Relaxed structures: Nb3WO8

A uniaxial stress strained Nb3WO8 along [111]. Positive strain is tensile. The atoms and the rest of the lattice relaxed, so that the only stress is the imposed one.

Nb3WO8 (Pm-3m), relaxed in r2SCAN (our DFT code):
{"group": "Pm-3m", "cell": {"a": 4.955}, "sites": [["Nb", "3d", 0, 0, 0.5], ["O", "8g", 0.2549, 0.2549, 0.2549], ["W", "1b", 0.5, 0.5, 0.5]]}

Nb3WO8 (Pm-3m), relaxed in PBEsol (our DFT code):
{"group": "Pm-3m", "cell": {"a": 4.931}, "sites": [["Nb", "3d", 0, 0, 0.5], ["O", "8g", 0.2557, 0.2557, 0.2557], ["W", "1b", 0.5, 0.5, 0.5]]}

Nb3WO8 (Pm-3m), relaxed in vdW-DF-cx (VASP):
{"group": "Pm-3m", "cell": {"a": 4.974}, "sites": [["Nb", "3d", 0, 0, 0.5], ["O", "8g", 0.2566, 0.2566, 0.2566], ["W", "1b", 0.5, 0.5, 0.5]]}

Nb3WO8 (Pm-3m), relaxed in r2SCAN+SOC (our DFT code):
{"group": "Pm-3m", "cell": {"a": 4.955}, "sites": [["Nb", "3d", 0, 0, 0.5], ["O", "8g", 0.2547, 0.2547, 0.2547], ["W", "1b", 0.5, 0.5, 0.5]]}

Nb3WO8 (Pm-3m), relaxed in r2SCAN-L (VASP):
{"group": "Pm-3m", "cell": {"a": 4.97}, "sites": [["Nb", "3d", 0, 0, 0.5], ["O", "8g", 0.2538, 0.2538, 0.2538], ["W", "1b", 0.5, 0.5, 0.5]]}

Nb3WO8 (Pm-3m), relaxed in HSE06 (our DFT code):
{"group": "Pm-3m", "cell": {"a": 4.93}, "sites": [["Nb", "3d", 0, 0, 0.5], ["O", "8g", 0.2574, 0.2574, 0.2574], ["W", "1b", 0.5, 0.5, 0.5]]}

Nb3WO8 (Pm-3m), relaxed in LDA (SIESTA):
{"group": "Pm-3m", "cell": {"a": 4.907}, "sites": [["Nb", "3d", 0, 0, 0.5], ["O", "8g", 0.2555, 0.2555, 0.2555], ["W", "1b", 0.5, 0.5, 0.5]]}

Nb3WO8 (Pm-3m), +0.8% uniaxial strain along [111], relaxed in r2SCAN (our DFT code):
{"group": "R-3m", "cell": {"a": 6.984, "c": 8.651}, "sites": [["Nb", "9e", 0, 0.5, 0], ["O", "6c", 0, 0, 0.2438], ["O", "18h", 0.0063, 0.5032, 0.7491], ["W", "3a", 0, 0, 0]]}

Nb3WO8 (Pm-3m), +0.8% uniaxial strain along [111], relaxed in PBEsol (our DFT code):
{"group": "R-3m", "cell": {"a": 6.95, "c": 8.61}, "sites": [["Nb", "9e", 0, 0.5, 0], ["O", "6c", 0, 0, 0.2431], ["O", "18h", 0.0075, 0.5037, 0.749], ["W", "3a", 0, 0, 0]]}

Nb3WO8 (Pm-3m), +0.8% uniaxial strain along [111], relaxed in vdW-DF-cx (VASP):
{"group": "R-3m", "cell": {"a": 7.01, "c": 8.683}, "sites": [["Nb", "9e", 0, 0.5, 0], ["O", "6c", 0, 0, 0.2422], ["O", "18h", 0.0087, 0.5043, 0.7487], ["W", "3a", 0, 0, 0]]}

Nb3WO8 (Pm-3m), +0.8% uniaxial strain along [111], relaxed in r2SCAN+SOC (our DFT code):
{"group": "R-3m", "cell": {"a": 6.984, "c": 8.651}, "sites": [["Nb", "9e", 0, 0.5, 0], ["O", "6c", 0, 0, 0.244], ["O", "18h", 0.0061, 0.5031, 0.7492], ["W", "3a", 0, 0, 0]]}

Nb3WO8 (Pm-3m), +0.8% uniaxial strain along [111], relaxed in r2SCAN-L (VASP):
{"group": "R-3m", "cell": {"a": 7.006, "c": 8.678}, "sites": [["Nb", "9e", 0, 0.5, 0], ["O", "6c", 0, 0, 0.2449], ["O", "18h", 0.005, 0.5025, 0.7495], ["W", "3a", 0, 0, 0]]}

Nb3WO8 (Pm-3m), +0.8% uniaxial strain along [111], relaxed in HSE06 (our DFT code):
{"group": "R-3m", "cell": {"a": 6.946, "c": 8.608}, "sites": [["Nb", "9e", 0, 0.5, 0], ["O", "6c", 0, 0, 0.241], ["O", "18h", 0.0094, 0.5047, 0.7483], ["W", "3a", 0, 0, 0]]}

Nb3WO8 (Pm-3m), +0.8% uniaxial strain along [111], relaxed in LDA (SIESTA):
{"group": "R-3m", "cell": {"a": 6.917, "c": 8.568}, "sites": [["Nb", "9e", 0, 0.5, 0], ["O", "6c", 0, 0, 0.2433], ["O", "18h", 0.0072, 0.5036, 0.7491], ["W", "3a", 0, 0, 0]]}

Nb3WO8 (Pm-3m), +1.6% uniaxial strain along [111], relaxed in r2SCAN (our DFT code):
{"group": "R-3m", "cell": {"a": 6.961, "c": 8.719}, "sites": [["Nb", "9e", 0, 0.5, 0], ["O", "6c", 0, 0, 0.2427], ["O", "18h", 0.0062, 0.5031, 0.7497], ["W", "3a", 0, 0, 0]]}

Nb3WO8 (Pm-3m), +1.6% uniaxial strain along [111], relaxed in PBEsol (our DFT code):
{"group": "R-3m", "cell": {"a": 6.928, "c": 8.678}, "sites": [["Nb", "9e", 0, 0.5, 0], ["O", "6c", 0, 0, 0.2419], ["O", "18h", 0.0074, 0.5037, 0.7497], ["W", "3a", 0, 0, 0]]}

Nb3WO8 (Pm-3m), +1.6% uniaxial strain along [111], relaxed in vdW-DF-cx (VASP):
{"group": "R-3m", "cell": {"a": 6.987, "c": 8.752}, "sites": [["Nb", "9e", 0, 0.5, 0], ["O", "6c", 0, 0, 0.2411], ["O", "18h", 0.0086, 0.5043, 0.7494], ["W", "3a", 0, 0, 0]]}

Nb3WO8 (Pm-3m), +1.6% uniaxial strain along [111], relaxed in r2SCAN+SOC (our DFT code):
{"group": "R-3m", "cell": {"a": 6.962, "c": 8.72}, "sites": [["Nb", "9e", 0, 0.5, 0], ["O", "6c", 0, 0, 0.2429], ["O", "18h", 0.006, 0.503, 0.7498], ["W", "3a", 0, 0, 0]]}

Nb3WO8 (Pm-3m), +1.6% uniaxial strain along [111], relaxed in r2SCAN-L (VASP):
{"group": "R-3m", "cell": {"a": 6.984, "c": 8.747}, "sites": [["Nb", "9e", 0, 0.5, 0], ["O", "6c", 0, 0, 0.2437], ["O", "18h", 0.005, 0.5025, 0.7501], ["W", "3a", 0, 0, 0]]}

Nb3WO8 (Pm-3m), +1.6% uniaxial strain along [111], relaxed in HSE06 (our DFT code):
{"group": "R-3m", "cell": {"a": 6.923, "c": 8.676}, "sites": [["Nb", "9e", 0, 0.5, 0], ["O", "6c", 0, 0, 0.2399], ["O", "18h", 0.0092, 0.5046, 0.7489], ["W", "3a", 0, 0, 0]]}

Nb3WO8 (Pm-3m), +1.6% uniaxial strain along [111], relaxed in LDA (SIESTA):
{"group": "R-3m", "cell": {"a": 6.895, "c": 8.636}, "sites": [["Nb", "9e", 0, 0.5, 0], ["O", "6c", 0, 0, 0.2422], ["O", "18h", 0.0072, 0.5036, 0.7499], ["W", "3a", 0, 0, 0]]}

Nb3WO8 (Pm-3m), +2.4% uniaxial strain along [111], relaxed in r2SCAN (our DFT code):
{"group": "R-3m", "cell": {"a": 6.94, "c": 8.788}, "sites": [["Nb", "9e", 0, 0.5, 0], ["O", "6c", 0, 0, 0.2417], ["O", "18h", 0.0062, 0.5031, 0.7502], ["W", "3a", 0, 0, 0]]}

Nb3WO8 (Pm-3m), +2.4% uniaxial strain along [111], relaxed in PBEsol (our DFT code):
{"group": "R-3m", "cell": {"a": 6.906, "c": 8.746}, "sites": [["Nb", "9e", 0, 0.5, 0], ["O", "6c", 0, 0, 0.2409], ["O", "18h", 0.0074, 0.5037, 0.7504], ["W", "3a", 0, 0, 0]]}

Nb3WO8 (Pm-3m), +2.4% uniaxial strain along [111], relaxed in vdW-DF-cx (VASP):
{"group": "R-3m", "cell": {"a": 6.966, "c": 8.821}, "sites": [["Nb", "9e", 0, 0.5, 0], ["O", "6c", 0, 0, 0.2401], ["O", "18h", 0.0085, 0.5043, 0.7501], ["W", "3a", 0, 0, 0]]}

Nb3WO8 (Pm-3m), +2.4% uniaxial strain along [111], relaxed in r2SCAN+SOC (our DFT code):
{"group": "R-3m", "cell": {"a": 6.941, "c": 8.789}, "sites": [["Nb", "9e", 0, 0.5, 0], ["O", "6c", 0, 0, 0.2419], ["O", "18h", 0.006, 0.503, 0.7503], ["W", "3a", 0, 0, 0]]}

Nb3WO8 (Pm-3m), +2.4% uniaxial strain along [111], relaxed in r2SCAN-L (VASP):
{"group": "R-3m", "cell": {"a": 6.963, "c": 8.816}, "sites": [["Nb", "9e", 0, 0.5, 0], ["O", "6c", 0, 0, 0.2426], ["O", "18h", 0.005, 0.5025, 0.7507], ["W", "3a", 0, 0, 0]]}

Nb3WO8 (Pm-3m), +2.4% uniaxial strain along [111], relaxed in HSE06 (our DFT code):
{"group": "R-3m", "cell": {"a": 6.902, "c": 8.744}, "sites": [["Nb", "9e", 0, 0.5, 0], ["O", "6c", 0, 0, 0.239], ["O", "18h", 0.009, 0.5045, 0.7494], ["W", "3a", 0, 0, 0]]}

Nb3WO8 (Pm-3m), +2.4% uniaxial strain along [111], relaxed in LDA (SIESTA):
{"group": "R-3m", "cell": {"a": 6.874, "c": 8.704}, "sites": [["Nb", "9e", 0, 0.5, 0], ["O", "6c", 0, 0, 0.2411], ["O", "18h", 0.0072, 0.5036, 0.7506], ["W", "3a", 0, 0, 0]]}

Nb3WO8 (Pm-3m), +2.4% uniaxial strain along [111], other dimensions held, relaxed in r2SCAN (our DFT code):
{"group": "R-3m", "cell": {"a": 7.007, "c": 8.788}, "sites": [["Nb", "9e", 0, 0.5, 0], ["O", "6c", 0, 0, 0.2425], ["O", "18h", 0.0064, 0.5032, 0.7496], ["W", "3a", 0, 0, 0]]}

Nb3WO8 (Pm-3m), +2.4% uniaxial strain along [111], other dimensions held, relaxed in PBEsol (our DFT code):
{"group": "R-3m", "cell": {"a": 6.974, "c": 8.746}, "sites": [["Nb", "9e", 0, 0.5, 0], ["O", "6c", 0, 0, 0.2417], ["O", "18h", 0.0076, 0.5038, 0.7496], ["W", "3a", 0, 0, 0]]}

Nb3WO8 (Pm-3m), +2.4% uniaxial strain along [111], other dimensions held, relaxed in vdW-DF-cx (VASP):
{"group": "R-3m", "cell": {"a": 7.034, "c": 8.821}, "sites": [["Nb", "9e", 0, 0.5, 0], ["O", "6c", 0, 0, 0.2409], ["O", "18h", 0.0088, 0.5044, 0.7493], ["W", "3a", 0, 0, 0]]}

Nb3WO8 (Pm-3m), +2.4% uniaxial strain along [111], other dimensions held, relaxed in r2SCAN+SOC (our DFT code):
{"group": "R-3m", "cell": {"a": 7.008, "c": 8.789}, "sites": [["Nb", "9e", 0, 0.5, 0], ["O", "6c", 0, 0, 0.2427], ["O", "18h", 0.0061, 0.5031, 0.7496], ["W", "3a", 0, 0, 0]]}

Nb3WO8 (Pm-3m), +2.4% uniaxial strain along [111], other dimensions held, relaxed in r2SCAN-L (VASP):
{"group": "R-3m", "cell": {"a": 7.029, "c": 8.816}, "sites": [["Nb", "9e", 0, 0.5, 0], ["O", "6c", 0, 0, 0.2435], ["O", "18h", 0.0051, 0.5026, 0.7499], ["W", "3a", 0, 0, 0]]}

Nb3WO8 (Pm-3m), +2.4% uniaxial strain along [111], other dimensions held, relaxed in HSE06 (our DFT code):
{"group": "R-3m", "cell": {"a": 6.972, "c": 8.744}, "sites": [["Nb", "9e", 0, 0.5, 0], ["O", "6c", 0, 0, 0.2397], ["O", "18h", 0.0093, 0.5046, 0.7487], ["W", "3a", 0, 0, 0]]}

Nb3WO8 (Pm-3m), +2.4% uniaxial strain along [111], other dimensions held, relaxed in LDA (SIESTA):
{"group": "R-3m", "cell": {"a": 6.94, "c": 8.704}, "sites": [["Nb", "9e", 0, 0.5, 0], ["O", "6c", 0, 0, 0.2419], ["O", "18h", 0.0074, 0.5037, 0.7498], ["W", "3a", 0, 0, 0]]}
